Computed properties of Fe2Pd3Pt2Ni (Amm2)

Fe2Pd3Pt2Ni was modelled from Fe2Co3Pt2Ni (Amm2; itself made from CoFe by substitution) by replacing Co by Pd.

How was it computed?
The geometry is from PBEsol (VASP, 500 eV cutoff) under symmetry constraints. Single-point runs followed with r2SCAN (VASP). Values from the machine-learned potential PET-OMat-S follow a separate relaxation.

Computing times, on virtual CPUs of a shared AMD EPYC server
Method | k-points | One run
PBEsol (VASP) | 14×8×8 | 4 min on 16 CPUs
r2SCAN (VASP) | 14×8×8 | 12 min on 16 CPUs
MS-B86bl (VASP) | 14×8×8 | 14 min on 16 CPUs
PET-OMat-S | n/a | under 1 s on 1 CPU
One run is the wall time to compute the 8-atom cell from scratch, at fixed geometry with those k-points, plus any analysis of its bands, orbitals and charges, which differs between methods.

The cell's proportions changed by 27% as it relaxed. The density of states is a broadened average over interpolated bands, and can be 20% or more from the value at the Fermi level itself. The spins were started parallel, and another order may lie lower.

Where are the atoms?
The crystal is orthorhombic (Amm2). Its primitive cell in POSCAR format:
Fe2Pd3Pt2Ni
1.0
2.6871 0 0
0 2.6874 7.4837
0 -2.6874 7.4837
Fe Pd Ni Pt
2 3 1 2
Direct
0 0.7597 0.2329
0 0.2329 0.7597
0.5 0.6145 0.6145
0.5 0.1184 0.1184
0.5 0.3849 0.3849
0.5 0.882 0.882
0 0.5083 0.9995
0 0.9995 0.5083

What does the calculation predict?
Property | Method and value
Formation energy (eV/atom) | PBEsol gives −0.051, PET-OMat-S gives −0.080
Spin moment per atom (μB) | PBEsol gives 0.97, r2SCAN gives 1.04
Volume per atom (Å³) | PBEsol gives 13.51, PET-OMat-S gives 14.06
Bulk modulus (GPa) | PET-OMat-S gives 100
Density of states at E_F (states/eV per atom) | PBEsol gives 1.05, r2SCAN gives 0.80

It has no band gap in PBEsol, and the states at the Fermi level are mainly Pt d, Fe d and Pd d. The force field EAM disagrees on the bulk modulus, giving 190 GPa.

What is known of its stability?
At 0 K, PET-OMat-S finds no imaginary vibration in a supercell of 32 atoms.